FeRhSi (P-62m)

FeRhSi was derived from MnRhGe (P-62m) by replacing Mn by Fe, then replacing Ge by Si.

How was it computed?
PBEsol: plane-wave DFT (GPAW), gave the structure
SevenNet-l3i5: machine-learned potential, relaxed for itself
r2SCAN: meta-GGA DFT (VASP), at the PBEsol geometry

Computing times, on virtual CPUs of a shared Intel Xeon server
Method | k-points | One run
PBEsol (GPAW) | 6×6×10 | 1.8 min on 4 CPUs
r2SCAN (VASP) | 6×6×10 | not given
SevenNet-l3i5 | n/a | under 1 s on 1 CPU
One run is the wall time to compute the 9-atom cell from scratch, at fixed geometry with those k-points, plus any analysis of its bands, orbitals and charges, which differs between methods.

A machine-learned potential finds that this structure, once disturbed, distorts and gains at least 24 meV per atom. The density of states is a broadened average over interpolated bands, and can be 20% or more from the value at the Fermi level itself. Bulk FeRhSi was computed with parallel spins. At its relaxed geometry under PBEsol, one antiparallel start ends about 170 meV per magnetic atom higher, and no other order was tried.

Where are the atoms?
The crystal is hexagonal (P-62m). Its primitive cell in extended XYZ format, in Å:
9
Lattice="3.122 5.4075 0 3.122 -5.4075 0 0 0 -3.4456" pbc="T T T"
Fe 2.515 0 -1.723
Fe 1.864 3.229 -1.723
Fe 1.864 -3.229 -1.723
Si 3.122 1.803 0
Si 3.122 -1.803 0
Si 0 0 -1.723
Rh 4.593 0 0
Rh 0.826 1.43 0
Rh 0.826 -1.43 0

What does the calculation predict?
Property | Method and value
Formation energy (eV/atom) | PBEsol gives −0.472, SevenNet-l3i5 gives −0.505
Spin moment per atom (μB) | PBEsol gives 0.89, r2SCAN gives 0.98
Volume per atom (Å³) | PBEsol gives 12.93, SevenNet-l3i5 gives 13.57
Bulk modulus (GPa) | SevenNet-l3i5 gives 163
Density of states within 0.4 eV of E_F (states/eV per atom) | PBEsol gives 0.79, r2SCAN gives 0.56

It has no band gap in PBEsol, and the states at the Fermi level are mainly Fe d and Rh d.

What is known of its stability?
At 0 K, SevenNet-l3i5 finds a vibration that is very soft or unstable.